Relaxed structures: TiRuAl2

In TiRuAl2, every Ti atom was replaced by Zr or Hf. Each began in the structure of TiRuAl2, and the atoms and the lattice relaxed within its symmetry.

TiRuAl2 (F-43m), relaxed in vdW-DF3-opt1 (Quantum ESPRESSO):
{"group": "F-43m", "cell": {"a": 6.105}, "sites": [["Al", "4b", 0, 0, 0.5], ["Al", "4d", 0.25, 0.25, 0.75], ["Ru", "4c", 0.25, 0.25, 0.25], ["Ti", "4a", 0, 0, 0]]}

TiRuAl2 (F-43m), relaxed in vdW-DF-cx (SIESTA):
{"group": "F-43m", "cell": {"a": 6.13}, "sites": [["Al", "4b", 0, 0, 0.5], ["Al", "4d", 0.25, 0.25, 0.75], ["Ru", "4c", 0.25, 0.25, 0.25], ["Ti", "4a", 0, 0, 0]]}

ZrRuAl2 (F-43m), relaxed in vdW-DF3-opt1 (Quantum ESPRESSO):
{"group": "F-43m", "cell": {"a": 6.319}, "sites": [["Al", "4b", 0, 0, 0.5], ["Al", "4d", 0.25, 0.25, 0.75], ["Ru", "4c", 0.25, 0.25, 0.25], ["Zr", "4a", 0, 0, 0]]}

ZrRuAl2 (F-43m), relaxed in vdW-DF-cx (SIESTA):
{"group": "F-43m", "cell": {"a": 6.337}, "sites": [["Al", "4b", 0, 0, 0.5], ["Al", "4d", 0.25, 0.25, 0.75], ["Ru", "4c", 0.25, 0.25, 0.25], ["Zr", "4a", 0, 0, 0]]}

HfRuAl2 (F-43m), relaxed in vdW-DF3-opt1 (Quantum ESPRESSO):
{"group": "F-43m", "cell": {"a": 6.298}, "sites": [["Al", "4b", 0, 0, 0.5], ["Al", "4d", 0.25, 0.25, 0.75], ["Hf", "4a", 0, 0, 0], ["Ru", "4c", 0.25, 0.25, 0.25]]}

HfRuAl2 (F-43m), relaxed in vdW-DF-cx (SIESTA):
{"group": "F-43m", "cell": {"a": 6.311}, "sites": [["Al", "4b", 0, 0, 0.5], ["Al", "4d", 0.25, 0.25, 0.75], ["Hf", "4a", 0, 0, 0], ["Ru", "4c", 0.25, 0.25, 0.25]]}

HfRuAl2 (F-43m), held on the lattice of TiRuAl2, relaxed in vdW-DF3-opt1 (Quantum ESPRESSO):
{"group": "F-43m", "cell": {"a": 6.105}, "sites": [["Al", "4b", 0, 0, 0.5], ["Al", "4d", 0.25, 0.25, 0.75], ["Hf", "4a", 0, 0, 0], ["Ru", "4c", 0.25, 0.25, 0.25]]}

HfRuAl2 (F-43m), held on the lattice of TiRuAl2, relaxed in vdW-DF-cx (SIESTA):
{"group": "F-43m", "cell": {"a": 6.13}, "sites": [["Al", "4b", 0, 0, 0.5], ["Al", "4d", 0.25, 0.25, 0.75], ["Hf", "4a", 0, 0, 0], ["Ru", "4c", 0.25, 0.25, 0.25]]}
